Hexagonal Co5Ge3C from first principles

The starting structure is that of Cr5Si3C (P63/mcm), with Cr replaced by Co, and Si replaced by Ge.

Method
VASP relaxed the atoms and the lattice in PBE, with PBE PAW potentials (C, Co, Ge_d), a 520 eV cutoff, Gaussian smearing of 0.1 eV and 5×5×5 k-points along the computed cell's own vectors. The spins are collinear and spin–orbit coupling is left out, so no moment has an orbital part. An atom's moment is the part within a sphere round it, so the atoms' moments needn't add up to the cell's. In a test, a search of spin orders like the one below ended with antiparallel spins for three in four known antiferromagnets, and with parallel ones for seven in eight ferromagnets.

Computing times, on virtual CPUs of a shared Intel Xeon server
Method | k-points | Work | Runs | Total CPU time
PBE (VASP) | 5×5×5 | 1 cell of 18 atoms, relaxed | 7 | 3.5 h
A total includes any relaxation, mostly from another method's geometry, and further runs for band edges, spin states, other properties or references, whose cells and meshes can differ.

A machine-learned potential finds that the relaxed structure, once disturbed, distorts and gains about 10 meV per atom or more. The PBE formation energy is against the pure elements, each relaxed by the same method, and has no fitted corrections. In a test on known compounds, such values lay typically 0.05 eV per atom from measured enthalpies, and over 0.18 in one case of ten. It doesn't show whether the crystal is stable against other compounds.

Results
Property | Method and value
Net spin moment of the 18-atom cell | PBE gives 0.00 μB
Formation energy | PBE gives −0.022 eV/atom
Volume | PBE gives 11.43 Å³ per atom

In PBE the state given has antiparallel spins that cancel, and no gap or one of under 0.1 eV. Its spins started with sizes of 2.5 μB on Co. The crystal was first relaxed from a start with parallel spins, and two other patterns of signs were then tried at that geometry. The lower lay 1 meV per atom of Co below the first state, so it was relaxed in its turn and is the one given. The first had no atom with a moment of 0.1 μB or more, with a net moment of 0.00 μB for this cell. So small a difference leaves the true order open. The relaxation kept the symmetry of the atoms and their starting spins. Any distortions of under 0.02 Å were then averaged out.

Structure
The crystal is hexagonal (P63/mcm). Its 18-atom cell in fractional coordinates:
a, b, c = 6.764, 6.764, 5.19 Å; α, β, γ = 90°, 90°, 120°
C 0 0 0
C 0 0 0.5
Co 0.6667 0.3333 0
Co 0.3333 0.6667 0
Co 0.3333 0.6667 0.5
Co 0.6667 0.3333 0.5
Co 0.7877 0.7877 0.75
Co 0.2123 0 0.75
Co 0 0.2123 0.75
Co 0.2123 0.2123 0.25
Co 0.7877 0 0.25
Co 0 0.7877 0.25
Ge 0.4172 0.4172 0.75
Ge 0.5828 0 0.75
Ge 0 0.5828 0.75
Ge 0.5828 0.5828 0.25
Ge 0.4172 0 0.25
Ge 0 0.4172 0.25

Spin moments in μB, in the same order of atoms:
PBE: 0.00 0.00 0.00 0.00 0.00 0.00 0.29 0.29 0.29 −0.29 −0.29 −0.29 0.00 0.00 0.00 0.00 0.00 0.00